Relaxed structures: Ba2GeP2

In Ba2GeP2, one Ge atom in 8 was replaced by Cu or Ag. All runs used one cell of 40 atoms, in which the atoms and the lattice relaxed.

Cu substituting for Ge in Ba2GeP2 (P21/c), 1 in 8, relaxed in r2SCAN:
40
Lattice="-6.5194 0.0181 -7.2258 2.0966 9.6094 -7.2601 2.0926 -9.5697 -7.2089" pbc="T T T"
Ba -2.752 1.432 -19.764
P -1.677 -3.816 -16.923
P -1.529 1.037 -16.811
Ba -3.873 -6.116 -16.17
Ba -3.825 3.44 -16.21
Ba 0.229 3.231 -15.215
Cu -1.398 0.073 -14.8
Ge 1.071 -0.339 -14.335
Ba -0.538 -3.147 -13.716
P -2.695 8.665 -13.367
P -2.667 -5.664 -13.198
P -2.653 -0.882 -13.226
P -2.681 3.928 -13.215
Ba -4.862 1.359 -12.597
P 1.443 -0.805 -12.118
P 1.411 3.911 -12.002
Ba -0.783 -7.985 -11.55
Ba -0.82 1.586 -11.619
Ge -2.344 4.584 -11.061
Ge -2.348 -5.053 -11.022
Ge 0.007 -4.494 -10.627
Ge 0.005 5.084 -10.64
Ba -1.609 8.089 -10.159
Ba -1.565 -1.539 -10.125
P -3.75 -3.849 -9.67
P -3.738 0.951 -9.581
Ba 2.568 -1.296 -9.101
P 0.344 -3.86 -8.46
P 0.345 5.743 -8.49
P 0.342 0.972 -8.397
P 0.4 -8.614 -8.28
Ba -1.849 3.267 -7.952
Ge -3.397 0.276 -7.435
Ge -1.046 -0.234 -7.036
Ba -2.558 -3.218 -6.491
Ba 1.587 -3.367 -5.486
Ba 1.51 6.174 -5.52
P -0.7 -0.889 -4.877
P -0.668 3.88 -4.761
Ba 0.458 -1.358 -1.889

Cu substituting for Ge in Ba2GeP2 (P21/c), 1 in 8, relaxed in PBEsol:
40
Lattice="-6.4157 0.0133 -7.1268 2.0575 9.4212 -7.1497 2.0557 -9.3929 -7.1127" pbc="T T T"
Ba -2.726 1.398 -19.499
P -1.682 -3.735 -16.652
P -1.503 1.031 -16.606
Ba -3.82 -6.024 -15.958
Ba -3.779 3.36 -15.985
Ba 0.227 3.163 -14.979
Cu -1.39 0.08 -14.599
Ge 1.047 -0.368 -14.139
Ba -0.537 -3.113 -13.52
P -2.625 -5.584 -13.053
P -2.643 3.847 -13.064
P -2.68 8.48 -13.144
P -2.626 -0.874 -13.029
Ba -4.849 -3.289 -12.526
Ba -4.798 1.343 -12.435
P 1.402 -0.812 -11.907
P 1.408 3.818 -11.851
Ba -0.807 1.543 -11.458
Ba -0.761 -7.856 -11.395
Ge -2.345 -5.022 -10.852
Ge -2.336 4.46 -10.89
Ge 0.016 -4.393 -10.486
Ge 0.018 5.02 -10.493
Ba -1.543 -1.508 -9.985
Ba -1.585 7.938 -10.01
P -3.715 -3.768 -9.51
P -3.667 0.939 -9.496
Ba 2.516 -1.292 -8.968
P 0.327 -3.788 -8.301
P 0.352 0.966 -8.314
P 0.325 5.645 -8.321
P 0.413 -8.45 -8.202
Ba -1.818 3.212 -7.837
Ge -3.364 0.301 -7.328
Ge -1.01 -0.269 -6.949
Ba -2.524 -3.172 -6.404
Ba 1.486 6.071 -5.422
P -0.692 -0.892 -4.772
P -0.633 3.786 -4.718
Ba 0.46 -1.345 -1.854

Ag substituting for Ge in Ba2GeP2 (P21/c), 1 in 8, relaxed in r2SCAN:
40
Lattice="-6.5415 0.0264 -7.257 2.1155 9.6199 -7.3129 2.0913 -9.5451 -7.2216" pbc="T T T"
Ba -2.761 1.481 -19.912
P -1.679 -3.759 -16.994
P -1.511 1.176 -17.036
Ba -3.814 3.459 -16.295
Ba -3.881 -6.066 -16.238
Ba 0.267 3.263 -15.304
Ag -1.502 0.208 -14.826
Ge 1.185 -0.39 -14.425
Ba -0.553 -3.094 -13.749
P -2.691 8.674 -13.471
P -2.677 3.924 -13.266
P -2.665 -5.632 -13.247
P -2.772 -0.951 -13.138
Ba -4.881 1.364 -12.641
P 1.478 -0.77 -12.178
P 1.408 3.924 -12.055
Ba -0.782 -7.947 -11.596
Ba -0.805 1.596 -11.64
Ge -2.361 -5.037 -11.062
Ge -2.344 4.611 -11.118
Ge -0.002 -4.463 -10.667
Ge 0.008 5.096 -10.689
Ba -1.606 8.13 -10.222
Ba -1.591 -1.53 -10.14
P -3.761 -3.846 -9.696
P -3.743 0.986 -9.604
Ba 2.558 -1.288 -9.163
P 0.344 -3.839 -8.493
P 0.36 5.767 -8.545
P 0.342 0.98 -8.416
P 0.415 -8.597 -8.329
Ba -1.844 3.291 -7.984
Ge -3.411 0.286 -7.469
Ge -1.053 -0.22 -7.056
Ba -2.575 -3.215 -6.5
Ba 1.53 6.176 -5.565
Ba 1.576 -3.379 -5.496
P -0.717 -0.889 -4.905
P -0.663 3.898 -4.788
Ba 0.477 -1.355 -1.917

Ag substituting for Ge in Ba2GeP2 (P21/c), 1 in 8, relaxed in PBEsol:
40
Lattice="-6.4358 0.0174 -7.1545 2.0772 9.4277 -7.1947 2.0516 -9.3697 -7.1255" pbc="T T T"
Ba -2.734 1.438 -19.636
P -1.471 1.177 -16.814
P -1.686 -3.686 -16.714
Ba -3.774 3.373 -16.052
Ba -3.825 -5.982 -16.021
Ba 0.271 3.196 -15.047
Ag -1.48 0.207 -14.626
Ge 1.148 -0.415 -14.222
Ba -0.554 -3.072 -13.548
P -2.675 8.486 -13.235
P -2.627 -5.561 -13.095
P -2.634 3.839 -13.107
P -2.736 -0.941 -12.953
Ba -4.815 1.344 -12.474
P 1.432 -0.783 -11.965
P 1.405 3.824 -11.889
Ba -0.794 1.549 -11.467
Ba -0.751 -7.825 -11.44
Ge -2.369 -5.032 -10.879
Ge -2.334 4.477 -10.937
Ge -0.001 -4.37 -10.522
Ge 0.02 5.036 -10.535
Ba -1.586 7.972 -10.075
Ba -1.567 -1.505 -9.998
P -3.729 -3.769 -9.533
P -3.669 0.965 -9.52
Ba 2.496 -1.296 -9.021
P 0.334 5.674 -8.367
P 0.423 -8.437 -8.251
P 0.326 -3.771 -8.331
P 0.354 0.971 -8.33
Ba -1.811 3.231 -7.865
Ge -3.374 0.311 -7.357
Ge -1.016 -0.264 -6.969
Ba -2.541 -3.169 -6.414
Ba 1.51 6.072 -5.463
Ba 1.549 -3.322 -5.405
P -0.704 -0.895 -4.796
P -0.626 3.803 -4.739
Ba 0.478 -1.345 -1.881
